Trigonal Ba2CuB2O6 from first principles

This crystal was built from Ba2MgB2O6 (R-3m) by replacing Mg by Cu.

Structure relaxed by r2SCAN in the program VASP. Relaxed separately: PBEsol (VASP) and the machine-learned potential MACE-MPA-0.

Computing times, on virtual CPUs of a shared Intel Xeon server
Method | k-points | One run
r2SCAN (VASP) | 7×7×7 | not given
PBEsol (VASP) | 7×7×7 | not given
MACE-MPA-0 | n/a | under 1 s on 1 CPU
PBEsol+DMFT (w2dynamics) | 8×8×8 | 8.2 min on 8 CPUs
One run is the wall time to compute the 11-atom cell from scratch, at fixed geometry with those k-points, plus any analysis of its bands, orbitals and charges, which differs between methods. DMFT's k-points and times are for primitive cells, which can have fewer atoms, and one run covers its bands and all the iterations of its loop.

A machine-learned potential finds that this structure, once disturbed, distorts and gains at least 106 meV per atom. r2SCAN often misses the gap of magnetic compounds like this one. The density of states is a broadened average over interpolated bands, and can be 20% or more from the value at the Fermi level itself. Bulk Ba2CuB2O6 was computed with parallel spins. At its relaxed geometry under PBEsol, one antiparallel start ends about 65 meV per magnetic atom higher, and no other order was tried.

data_Ba2CuB2O6
_symmetry_space_group_name_H-M 'R-3m'
_symmetry_Int_Tables_number 166
_cell_length_a 5.357
_cell_length_b 5.357
_cell_length_c 16.479
_cell_angle_alpha 90
_cell_angle_beta 90
_cell_angle_gamma 120
loop_
_atom_site_label
_atom_site_fract_x
_atom_site_fract_y
_atom_site_fract_z
B1 0 0 0.4104
O1 0.1836 0.3672 0.0777
Cu1 0 0 0
Ba1 0 0 0.2237

At 0 K, MACE-MPA-0 finds it unstable, with imaginary vibration at the zone centre (down to 28i cm⁻¹).

Formation energy (eV/atom): r2SCAN gives −2.538, PBEsol gives −2.375
Spin moment per atom (μB): r2SCAN gives 0.09, PBEsol gives 0.09
Volume per atom (Å³): r2SCAN gives 12.41, PBEsol gives 12.13, MACE-MPA-0 gives 13.13
Density of states within 0.4 eV of E_F (states/eV per atom): r2SCAN gives 0.20, PBEsol gives 0.21

It has no band gap in r2SCAN, and the states at the Fermi level are mainly Cu d and O p. The hybrid HSE06 in the program VASP has no result, as it failed a test of convergence. Dynamical mean-field theory (PBEsol+DMFT in w2dynamics; U = 9.4 eV and J = 0.98 eV on Cu d; a static U of 8 eV on O p) describes the paramagnet at 600 K. Such results depend on U and J, and a gap is typically 0.6 eV off. The paramagnet is an insulator, whose states are 53% Cu d just below the gap and 91% just above. It has a gap of about 4.6 eV and unscreened d moments of up to 0.9 μB.

A sample of this composition has been made, with a cell that fits Pnma (quoted by N'Faoui et al., 2019).